BaMg2Pt (Cmcm)

The starting structure is a calculated one, made by putting other elements into a structure from the Materials Project or the Crystallography Open Database and relaxing it with the learned potential PET-OMat.

How was it computed?
The geometry is from PBEsol (our DFT code, 420 eV cutoff) under symmetry constraints. Single-point runs followed with the hybrid HSE06 (our DFT code). Values from the machine-learned potential MACE-MPA-0 follow a separate relaxation.

Computing times, on virtual CPUs of a shared AMD EPYC server
Method | k-points | One run
PBEsol (our DFT code) | 9×9×5 | 82 s on 1 CPU
r2SCAN (VASP) | 9×9×5 | not given
OFR2 (VASP) | 9×9×5 | not given
mBEEF (VASP) | 9×9×5 | not given
HSE06 (our DFT code) | 9×9×5 | 85 s on 12 CPUs
MACE-MPA-0 | n/a | under 1 s on 1 CPU
One run is the wall time to compute the 8-atom cell from scratch, at fixed geometry with those k-points, plus any analysis of its bands, orbitals and charges, which differs between methods.

HSE06 tends to make a metal's bands too wide and its moments too large, so a GGA is often nearer to measurement. The density of states is a broadened average over interpolated bands, and can be 20% or more from the value at the Fermi level itself.

What does the calculation predict?
Formation energy (eV/atom): PBEsol gives −0.561, MACE-MPA-0 gives −0.589
Volume per atom (Å³): PBEsol gives 25.73, MACE-MPA-0 gives 27.24
Bulk modulus (GPa): MACE-MPA-0 gives 37
Density of states within 0.4 eV of E_F (states/eV per atom): PBEsol gives 0.55, HSE06 gives 0.48

It has no band gap in PBEsol. It has none in HSE06 either.

What is known of its stability?
At 0 K, MACE-MPA-0 finds no imaginary vibration in a supercell of 64 atoms.

Where are the atoms?
data_BaMg2Pt
_symmetry_space_group_name_H-M 'Cmcm'
_symmetry_Int_Tables_number 63
_cell_length_a 4.404
_cell_length_b 11.495
_cell_length_c 8.133
_cell_angle_alpha 90
_cell_angle_beta 90
_cell_angle_gamma 90
loop_
_atom_site_label
_atom_site_fract_x
_atom_site_fract_y
_atom_site_fract_z
Mg1 0 0.6728 0.0616
Ba1 0 0.0511 0.75
Pt1 0 0.2264 0.25